Relaxed structures: La3YAl4O12

In La3YAl4O12, every Al atom was replaced by Ti or Fe. Each began in the structure of La3YAl4O12, and the atoms and the lattice relaxed within its symmetry.

La3YFe4O12 (Im-3m), held on the lattice of La3YAl4O12, spin-polarized, relaxed in PBEsol (VASP):
{"group": "Im-3m", "cell": {"a": 7.496}, "sites": [["Fe", "8c", 0.25, 0.25, 0.25], ["La", "6b", 0, 0, 0.5], ["O", "24h", 0, 0.2468, 0.2468], ["Y", "2a", 0, 0, 0]]}
